Crystal record: TaNbC2 (P321)

This crystal was built from TaNbN2 (P321; itself made from TaN by substitution) by replacing N by C.

The geometry is from PBEsol (GPAW, 850 eV cutoff) under symmetry constraints. Single-point runs followed with r2SCAN+rVV10 (VASP). Values from the machine-learned potential PET-MAD-S 1.6 follow a separate relaxation.

Computing times, on virtual CPUs of a shared server
Method | k-points | One run
PBEsol (GPAW) | 7×7×5 | 3.6 min on 4 CPUs
r2SCAN+rVV10 (VASP) | 7×7×5 | not given
PET-MAD-S 1.6 | n/a | under 1 s on 1 CPU
One run is the wall time to compute the 12-atom cell from scratch, at fixed geometry with those k-points, plus any analysis of its bands, orbitals and charges, which differs between methods.

The density of states is a broadened average over interpolated bands, and can be 20% or more from the value at the Fermi level itself. The formation energy's elemental references include diamond-cubic C.

data_TaNbC2
_symmetry_space_group_name_H-M 'P321'
_symmetry_Int_Tables_number 150
_cell_length_a 5.244
_cell_length_b 5.244
_cell_length_c 5.995
_cell_angle_alpha 90
_cell_angle_beta 90
_cell_angle_gamma 120
loop_
_atom_site_label
_atom_site_fract_x
_atom_site_fract_y
_atom_site_fract_z
C1 0 0.407 0
C2 0 0.4087 0.5
Nb1 0.6667 0.3333 0.2501
Nb2 0 0 0.5
Ta1 0 0 0
Ta2 0.3333 0.6667 0.25

At 0 K, PET-MAD-S 1.6 finds no imaginary vibration in a supercell of 48 atoms.

Method | Formation energy (eV/atom) | Volume per atom (Å³) | Bulk modulus (GPa) | Density of states within 0.4 eV of E_F (states/eV per atom)
PBEsol | −0.130 | 11.90 | n/a | 0.57
PET-MAD-S 1.6 | −0.300 | 12.22 | 266 | n/a
r2SCAN+rVV10 | n/a | n/a | n/a | 0.51

It has no band gap in PBEsol, and the states at the Fermi level are mainly Nb d and Ta d.

A sample of this composition has been made, with a cell that fits Fm-3m (Demirskyi et al., 2022).